Relaxed structures: HfZr2TiO8

One point defect at a time was put into HfZr2TiO8: O vacancy (site 2 of 4); Zr vacancy (site 1 of 2). The perfect cell has 24 atoms. Its lattice was held, and the atoms relaxed.

A neutral O vacancy (site 2 of 4) in HfZr2TiO8 (Cmm2), 24-atom cell, spin-polarized, relaxed in r2SCAN (VASP):
23
Lattice="6.7636 0 0 0 -6.7744 0 3.3818 3.3872 -6.3557" pbc="T T T"
O 6.836 -2.104 -4.864
O 6.836 2.104 -4.864
Zr 3.384 -3.387 -4.789
O 3.333 -1.288 -4.848
Zr 6.759 0 -4.811
O 3.333 1.288 -4.848
O 4.683 -3.387 -3.178
Zr 6.77 -3.387 -3.177
Zr 3.379 0 -3.163
O 5.442 0 -3.21
O 2.062 -3.387 -3.109
O 8.059 0 -3.133
Hf 3.382 -3.387 -1.555
Hf 6.755 0 -1.583
O 3.45 -5.478 -1.491
O 6.716 -4.694 -1.509
O 6.716 -2.08 -1.509
O 3.45 -1.297 -1.491
O 1.993 -3.387 -0.018
O 4.766 -3.387 -0.017
Ti 6.729 -3.387 -0.003
O 1.214 0 -0.015
Ti 3.555 0 -0.003

A neutral O vacancy (site 2 of 4) in HfZr2TiO8 (Cmm2), 24-atom cell, spin-polarized, relaxed in PBEsol (VASP):
23
Lattice="6.7497 0 0 0 -6.7564 0 3.3748 3.3782 -6.326" pbc="T T T"
O 4.691 -3.378 -6.323
O 6.823 -2.099 -4.854
O 6.823 2.099 -4.854
O 3.35 -1.302 -4.804
Zr 6.77 0 -4.79
O 3.35 1.302 -4.804
Zr 3.318 -3.378 -4.744
O 4.677 -3.378 -3.176
Zr 6.745 -3.378 -3.158
Zr 3.397 0 -3.159
O 5.456 0 -3.172
O 2.063 -3.378 -3.108
O 8.067 0 -3.123
Hf 6.756 0 -1.586
O 3.419 -5.463 -1.478
O 6.734 -4.695 -1.527
Hf 3.385 -3.378 -1.541
O 6.734 -2.061 -1.527
O 3.419 -1.293 -1.478
O 2.003 -3.378 -0.009
O 4.764 -3.378 -0.021
Ti 6.726 -3.378 -0.003
Ti 3.279 0 -0.007
